Relaxed structures: Ga5PAs2Sb2

Films of Ga5PAs2Sb2 with (100) faces were cut to different thicknesses. Each has the bulk's composition, and bare surfaces. Indices refer to the conventional cell of the ordered crystal (I-4m2). The in-plane lattice was held at the bulk's, and all atoms relaxed.

The (100) surface of Ga5PAs2Sb2 (I-4m2), 4.1 Å film, relaxed in HSE06:
20
Lattice="4.1189 0 0 0 29.1207 0 0 0 15.0514" pbc="T T F"
Sb 0 10.265 5.055
Sb 0 3.728 5.309
Ga 2.059 9.003 5.997
As 0 16.068 6.446
Ga 0 6.046 6.498
Ga 2.059 2.922 6.675
As 0 27.291 6.905
Ga 0 11.943 7.049
Ga 2.059 14.894 7.115
P 2.059 7.042 7.158
Ga 0 0.334 7.936
P 0 21.603 7.894
Ga 2.059 26.504 8.002
As 2.059 12.731 8.146
Ga 0 17.483 8.377
As 2.059 1.508 8.605
Ga 2.059 20.606 8.553
Ga 0 23.563 9.054
Sb 2.059 18.289 9.743
Sb 2.059 24.825 9.996

The (100) surface of Ga5PAs2Sb2 (I-4m2), 4.1 Å film, relaxed in PBEsol:
20
Lattice="4.1027 0 0 0 28.9354 0 0 0 15.0514" pbc="T T F"
Sb 0 3.899 5.811
Sb 0 10.054 5.773
As 0 15.76 6.248
As 0 27.298 6.461
Ga 2.051 8.879 6.819
P 0 21.439 6.984
Ga 2.051 2.947 7.078
Ga 2.051 14.745 7.152
Ga 0 6.039 7.289
Ga 2.051 26.384 7.464
Ga 0 11.916 7.587
Ga 2.051 20.507 7.763
Ga 0 0.277 7.9
Ga 0 17.414 7.974
P 2.051 6.971 8.067
Ga 0 23.346 8.232
As 2.051 12.83 8.591
As 2.051 1.293 8.804
Sb 2.051 18.367 9.241
Sb 2.051 24.522 9.278

The (100) surface of Ga5PAs2Sb2 (I-4m2), 4.1 Å film, relaxed in r2SCAN:
20
Lattice="4.1115 0 0 0 29.0556 0 0 0 15.0514" pbc="T T F"
Sb 0 10.166 5.357
Sb 0 3.81 5.515
Ga 2.056 8.946 6.345
As 0 15.961 6.368
As 0 27.303 6.741
Ga 2.056 2.938 6.834
Ga 0 6.046 6.844
Ga 2.056 14.843 7.117
Ga 0 11.929 7.269
P 2.056 7.017 7.546
P 0 21.544 7.505
Ga 2.056 26.457 7.783
Ga 0 0.316 7.934
Ga 0 17.466 8.218
Ga 2.056 20.573 8.207
As 2.056 12.776 8.311
As 2.056 1.433 8.683
Ga 0 23.474 8.706
Sb 2.056 18.338 9.536
Sb 2.056 24.693 9.694

The (100) surface of Ga5PAs2Sb2 (I-4m2), 6.2 Å film, relaxed in HSE06:
30
Lattice="4.1189 0 0 0 29.1207 0 0 0 17.1027" pbc="T T F"
Sb 0 4.49 6.131
Sb 0 10.126 6.135
As 0 15.853 6.313
As 0 27.877 6.308
P 0 21.852 6.418
Ga 2.059 26.644 6.847
Ga 2.059 3.12 6.891
Ga 2.059 8.772 6.927
Ga 2.059 14.646 6.906
Ga 2.059 20.709 6.865
As 2.059 1.315 8.551
Ga 0 5.72 8.551
P 2.059 7.065 8.551
Ga 0 11.366 8.551
As 2.059 12.815 8.551
Ga 0 16.986 8.551
Sb 2.059 18.648 8.551
Ga 0 22.951 8.551
Sb 2.059 24.606 8.551
Ga 0 28.997 8.551
Ga 2.059 3.12 10.212
Ga 2.059 8.772 10.176
Ga 2.059 14.646 10.196
Ga 2.059 20.709 10.238
Ga 2.059 26.644 10.256
P 0 21.852 10.685
As 0 15.853 10.789
As 0 27.877 10.794
Sb 0 4.49 10.972
Sb 0 10.126 10.968

The (100) surface of Ga5PAs2Sb2 (I-4m2), 6.2 Å film, relaxed in PBEsol:
30
Lattice="4.1027 0 0 0 28.9354 0 0 0 17.1027" pbc="T T F"
Sb 0 4.483 6.131
Sb 0 10.066 6.131
As 0 15.749 6.31
As 0 27.719 6.308
P 0 21.723 6.414
Ga 2.051 3.12 6.91
Ga 2.051 8.72 6.94
Ga 2.051 14.545 6.921
Ga 2.051 20.581 6.884
Ga 2.051 26.491 6.868
As 2.051 1.307 8.551
Ga 0 5.673 8.551
P 2.051 7.013 8.551
Ga 0 11.26 8.551
As 2.051 12.709 8.551
Ga 0 16.842 8.551
Sb 2.051 18.51 8.551
Ga 0 22.782 8.551
Sb 2.051 24.442 8.551
Ga 0 28.802 8.551
Ga 2.051 3.12 10.193
Ga 2.051 8.72 10.162
Ga 2.051 14.545 10.182
Ga 2.051 20.581 10.218
Ga 2.051 26.491 10.235
P 0 21.723 10.688
As 0 15.749 10.792
As 0 27.719 10.795
Sb 0 4.483 10.972
Sb 0 10.066 10.972

The (100) surface of Ga5PAs2Sb2 (I-4m2), 6.2 Å film, relaxed in r2SCAN:
30
Lattice="4.1115 0 0 0 29.0556 0 0 0 17.1027" pbc="T T F"
Sb 0 4.483 6.131
Sb 0 10.098 6.134
As 0 15.803 6.318
As 0 27.826 6.314
P 0 21.804 6.423
Ga 2.056 26.599 6.85
Ga 2.056 3.118 6.891
Ga 2.056 8.75 6.928
Ga 2.056 14.602 6.907
Ga 2.056 20.663 6.868
As 2.056 1.323 8.551
Ga 0 5.709 8.551
P 2.056 7.052 8.551
Ga 0 11.333 8.551
As 2.056 12.778 8.551
Ga 0 16.935 8.551
Sb 2.056 18.599 8.551
Ga 0 22.901 8.551
Sb 2.056 24.559 8.551
Ga 0 28.944 8.551
Ga 2.056 3.118 10.211
Ga 2.056 8.75 10.175
Ga 2.056 14.602 10.196
Ga 2.056 20.663 10.234
Ga 2.056 26.599 10.253
P 0 21.804 10.68
As 0 15.803 10.784
As 0 27.826 10.788
Sb 0 4.483 10.972
Sb 0 10.098 10.969

The (100) surface of Ga5PAs2Sb2 (I-4m2), 8.2 Å film, relaxed in HSE06:
40
Lattice="4.1189 0 0 0 29.1207 0 0 0 19.1541" pbc="T T F"
As 0 15.626 5.992
P 0 21.961 5.953
Sb 0 9.861 6.398
Ga 2.059 20.841 6.435
As 0 28.168 6.372
Sb 0 4.559 6.61
Ga 2.059 14.56 6.823
Ga 2.059 26.91 6.844
Ga 2.059 3.228 7.457
Ga 2.059 8.693 7.467
Ga 0 17.119 7.961
Sb 2.059 18.742 8.003
Ga 0 23.1 8.03
Sb 2.059 24.71 8.261
Ga 0 11.465 8.537
As 2.059 12.885 8.587
Ga 0 29.089 8.671
As 2.059 1.35 8.991
Ga 0 5.794 8.987
P 2.059 7.106 9.18
P 0 21.667 9.974
As 0 15.91 10.163
Ga 2.059 20.354 10.167
Ga 2.059 14.528 10.483
Ga 2.059 26.025 10.617
As 0 27.445 10.567
Sb 0 10.149 10.893
Ga 2.059 8.54 11.124
Ga 2.059 2.559 11.194
Sb 0 4.182 11.151
Ga 0 17.788 11.697
Ga 0 23.254 11.688
Ga 0 0 12.331
Ga 0 12.35 12.31
Sb 2.059 19.12 12.544
Ga 0 6.28 12.72
As 2.059 13.608 12.783
Sb 2.059 24.422 12.756
As 2.059 1.065 13.162
P 2.059 7.4 13.201

The (100) surface of Ga5PAs2Sb2 (I-4m2), 8.2 Å film, relaxed in PBEsol:
40
Lattice="4.1027 0 0 0 28.9354 0 0 0 19.1541" pbc="T T F"
P 0 21.839 5.941
As 0 15.513 5.979
Sb 0 9.779 6.415
Ga 2.051 20.725 6.44
As 0 28.023 6.387
Sb 0 4.552 6.643
Ga 2.051 14.463 6.832
Ga 2.051 26.767 6.869
Ga 2.051 3.226 7.502
Ga 2.051 8.63 7.504
Ga 0 16.992 7.945
Sb 2.051 18.611 7.977
Ga 0 22.95 8.021
Sb 2.051 24.554 8.253
Ga 0 11.373 8.549
As 2.051 12.787 8.587
Ga 0 28.9 8.693
As 2.051 1.339 9.015
Ga 0 5.749 9.028
P 2.051 7.05 9.213
P 0 21.518 9.941
As 0 15.806 10.139
Ga 2.051 20.217 10.126
Ga 2.051 14.432 10.462
Ga 2.051 25.841 10.606
As 0 27.255 10.568
Sb 0 10.087 10.901
Ga 2.051 8.482 11.133
Ga 2.051 2.524 11.209
Sb 0 4.143 11.178
Ga 0 17.693 11.653
Ga 0 23.098 11.65
Ga 0 12.3 12.286
Ga 0 28.93 12.322
Sb 2.051 19.019 12.511
Ga 0 6.257 12.714
Sb 2.051 24.246 12.74
As 2.051 13.556 12.767
As 2.051 1.045 13.175
P 2.051 7.371 13.213

The (100) surface of Ga5PAs2Sb2 (I-4m2), 8.2 Å film, relaxed in r2SCAN:
40
Lattice="4.1115 0 0 0 29.0556 0 0 0 19.1541" pbc="T T F"
As 0 15.576 5.996
P 0 21.92 5.953
Sb 0 9.831 6.415
Ga 2.056 20.801 6.424
As 0 28.125 6.388
Sb 0 4.551 6.633
Ga 2.056 14.516 6.819
Ga 2.056 26.869 6.842
Ga 2.056 3.219 7.47
Ga 2.056 8.665 7.477
Ga 0 17.072 7.954
Sb 2.056 18.695 7.976
Ga 0 23.051 8.028
Sb 2.056 24.661 8.243
Ga 0 11.436 8.553
As 2.056 12.852 8.583
Ga 0 29.027 8.687
As 2.056 1.349 9
Ga 0 5.777 9.015
P 2.056 7.089 9.192
P 0 21.617 9.962
Ga 2.056 20.305 10.139
As 0 15.877 10.155
Ga 2.056 14.499 10.467
Ga 2.056 25.964 10.601
As 0 27.38 10.571
Sb 0 10.134 10.911
Ga 2.056 8.523 11.127
Ga 2.056 2.545 11.2
Sb 0 4.167 11.178
Ga 0 17.747 11.684
Ga 0 23.192 11.677
Ga 0 12.342 12.312
Ga 0 29.043 12.335
Sb 2.056 19.079 12.521
Ga 0 6.274 12.731
Sb 2.056 24.359 12.739
As 2.056 13.598 12.766
As 2.056 1.048 13.158
P 2.056 7.392 13.201
